Relaxed structures: Al4As3Sb

One point defect at a time was put into Al4As3Sb: As-on-Sb antisite (site 2 of 2); Al interstitial. The perfect cell has 64 atoms. Its lattice was held, and the atoms relaxed.

A neutral As-on-Sb antisite (site 2 of 2) in Al4As3Sb (P3m1), 64-atom cell, relaxed in r2SCAN:
{"group": "P3m1", "cell": {"a": 8.183, "c": 26.981}, "sites": [["Al", "1a", 0, 0, 0.1329], ["Al", "1a", 0, 0, 0.375], ["Al", "1a", 0, 0, 0.6177], ["Al", "1a", 0, 0, 0.8825], ["Al", "1b", "1/3", "2/3", 0.0121], ["Al", "1b", "1/3", "2/3", 0.2531], ["Al", "1b", "1/3", "2/3", 0.4968], ["Al", "1b", "1/3", "2/3", 0.7384], ["Al", "3d", 0.0003, 0.5001, 0.375], ["Al", "3d", 0.0006, 0.5003, 0.8756], ["Al", "3d", 0.3196, 0.1598, 0.0102], ["Al", "3d", 0.3314, 0.1657, 0.7397], ["Al", "3d", 0.3334, 0.1667, 0.4965], ["Al", "3d", 0.3338, 0.1669, 0.2536], ["Al", "3d", 0.5003, 0.0006, 0.6182], ["Al", "3d", 0.5004, 0.0007, 0.1317], ["As", "1a", 0, 0, 0.2245], ["As", "1a", 0, 0, 0.4669], ["As", "1a", 0, 0, 0.7094], ["As", "1a", 0, 0, 0.9757], ["As", "1b", "1/3", "2/3", 0.1033], ["As", "1b", "1/3", "2/3", 0.3451], ["As", "1b", "1/3", "2/3", 0.5887], ["As", "3d", 0.0003, 0.5001, 0.4669], ["As", "3d", 0.3312, 0.1656, 0.1021], ["As", "3d", 0.3335, 0.1668, 0.5883], ["As", "3d", 0.3335, 0.1668, 0.3454], ["As", "3d", 0.5003, 0.0006, 0.2236], ["As", "3d", 0.5006, 0.0012, 0.7102], ["Sb", "1b", "1/3", "2/3", 0.8368], ["Sb", "3d", 0.328, 0.164, 0.839], ["Sb", "3d", 0.5002, 0.0005, 0.9737]]}

A neutral As-on-Sb antisite (site 2 of 2) in Al4As3Sb (P3m1), 64-atom cell, relaxed in PBEsol:
{"group": "P3m1", "cell": {"a": 8.172, "c": 26.918}, "sites": [["Al", "1a", 0, 0, 0.133], ["Al", "1a", 0, 0, 0.375], ["Al", "1a", 0, 0, 0.6175], ["Al", "1a", 0, 0, 0.8828], ["Al", "1b", "1/3", "2/3", 0.0121], ["Al", "1b", "1/3", "2/3", 0.253], ["Al", "1b", "1/3", "2/3", 0.4968], ["Al", "1b", "1/3", "2/3", 0.7383], ["Al", "3d", 0.0003, 0.5002, 0.375], ["Al", "3d", 0.0004, 0.5002, 0.8755], ["Al", "3d", 0.3199, 0.1599, 0.0102], ["Al", "3d", 0.3312, 0.1656, 0.7397], ["Al", "3d", 0.3335, 0.1667, 0.4964], ["Al", "3d", 0.3339, 0.1669, 0.2536], ["Al", "3d", 0.5003, 0.0006, 0.6182], ["Al", "3d", 0.5004, 0.0009, 0.1316], ["As", "1a", 0, 0, 0.2247], ["As", "1a", 0, 0, 0.4669], ["As", "1a", 0, 0, 0.7093], ["As", "1a", 0, 0, 0.9758], ["As", "1b", "1/3", "2/3", 0.1035], ["As", "1b", "1/3", "2/3", 0.3451], ["As", "1b", "1/3", "2/3", 0.5889], ["As", "3d", 0.0004, 0.5002, 0.467], ["As", "3d", 0.3311, 0.1656, 0.1022], ["As", "3d", 0.3336, 0.1668, 0.3456], ["As", "3d", 0.3336, 0.1668, 0.5883], ["As", "3d", 0.5003, 0.0006, 0.2237], ["As", "3d", 0.5007, 0.0014, 0.7102], ["Sb", "1b", "1/3", "2/3", 0.8366], ["Sb", "3d", 0.3273, 0.1637, 0.8389], ["Sb", "3d", 0.5003, 0.0006, 0.9736]]}

A neutral Al interstitial in Al4As3Sb (P3m1), 64-atom cell, relaxed in r2SCAN:
{"group": "P3m1", "cell": {"a": 8.183, "c": 26.981}, "sites": [["Al", "1a", 0, 0, 0.7892], ["Al", "1b", "1/3", "2/3", 0.1338], ["Al", "1b", "1/3", "2/3", 0.3751], ["Al", "1b", "1/3", "2/3", 0.6145], ["Al", "1b", "1/3", "2/3", 0.8864], ["Al", "1c", "2/3", "1/3", 0.013], ["Al", "1c", "2/3", "1/3", 0.2551], ["Al", "1c", "2/3", "1/3", 0.4948], ["Al", "1c", "2/3", "1/3", 0.736], ["Al", "3d", 0.163, 0.326, 0.0149], ["Al", "3d", 0.1664, 0.3329, 0.4952], ["Al", "3d", 0.1669, 0.3337, 0.2546], ["Al", "3d", 0.1686, 0.3372, 0.7352], ["Al", "3d", 0.333, 0.1665, 0.3749], ["Al", "3d", 0.3341, 0.167, 0.1347], ["Al", "3d", 0.3344, 0.1672, 0.8752], ["Al", "3d", 0.3347, 0.1673, 0.6156], ["As", "1b", "1/3", "2/3", 0.2251], ["As", "1b", "1/3", "2/3", 0.4665], ["As", "1b", "1/3", "2/3", 0.7058], ["As", "1c", "2/3", "1/3", 0.1044], ["As", "1c", "2/3", "1/3", 0.3462], ["As", "1c", "2/3", "1/3", 0.5862], ["As", "3d", 0.1657, 0.3315, 0.1057], ["As", "3d", 0.1662, 0.3324, 0.5867], ["As", "3d", 0.1668, 0.3336, 0.3459], ["As", "3d", 0.333, 0.1665, 0.4662], ["As", "3d", 0.3338, 0.1669, 0.2258], ["As", "3d", 0.3366, 0.1683, 0.7076], ["Sb", "1b", "1/3", "2/3", 0.9819], ["Sb", "1c", "2/3", "1/3", 0.8352], ["Sb", "3d", 0.1747, 0.3493, 0.837], ["Sb", "3d", 0.3333, 0.1667, 0.9736]]}

A neutral Al interstitial in Al4As3Sb (P3m1), 64-atom cell, relaxed in PBEsol:
{"group": "P3m1", "cell": {"a": 8.172, "c": 26.918}, "sites": [["Al", "1a", 0, 0, 0.0129], ["Al", "1a", 0, 0, 0.2552], ["Al", "1a", 0, 0, 0.4952], ["Al", "1a", 0, 0, 0.7366], ["Al", "1b", "1/3", "2/3", 0.7883], ["Al", "1c", "2/3", "1/3", 0.1336], ["Al", "1c", "2/3", "1/3", 0.3753], ["Al", "1c", "2/3", "1/3", 0.6129], ["Al", "1c", "2/3", "1/3", 0.8867], ["Al", "3d", 0.001, 0.5005, 0.4952], ["Al", "3d", 0.0092, 0.5046, 0.0149], ["Al", "3d", 0.1662, 0.3324, 0.1347], ["Al", "3d", 0.1662, 0.3324, 0.6161], ["Al", "3d", 0.1668, 0.3336, 0.3749], ["Al", "3d", 0.1671, 0.3343, 0.8746], ["Al", "3d", 0.5003, 0.0005, 0.2547], ["Al", "3d", 0.504, 0.0081, 0.7345], ["As", "1a", 0, 0, 0.1043], ["As", "1a", 0, 0, 0.3465], ["As", "1a", 0, 0, 0.5872], ["As", "1c", "2/3", "1/3", 0.2252], ["As", "1c", "2/3", "1/3", 0.467], ["As", "1c", "2/3", "1/3", 0.7041], ["As", "3d", 0.002, 0.501, 0.1058], ["As", "3d", 0.0021, 0.5011, 0.587], ["As", "3d", 0.1658, 0.3315, 0.7086], ["As", "3d", 0.1664, 0.3328, 0.226], ["As", "3d", 0.1666, 0.3332, 0.4665], ["As", "3d", 0.5002, 0.0004, 0.3462], ["Sb", "1a", 0, 0, 0.8355], ["Sb", "1c", "2/3", "1/3", 0.9825], ["Sb", "3d", 0.1666, 0.3331, 0.973], ["Sb", "3d", 0.5091, 0.0182, 0.8361]]}
